Relaxed structures: Co2OS

In Co2OS, every Co atom was replaced by Mn, Fe, Ni or Cu. Each began in the structure of Co2OS, and the atoms and the lattice relaxed within its symmetry.

Fe2OS (R-3m), held on the lattice of Co2OS, spin-polarized, relaxed in PBE (VASP):
{"group": "R-3m", "cell": {"a": 3.014, "c": 17.045}, "sites": [["Fe", "6c", 0, 0, 0.2405], ["O", "3b", 0, 0, 0.5], ["S", "3a", 0, 0, 0]]}
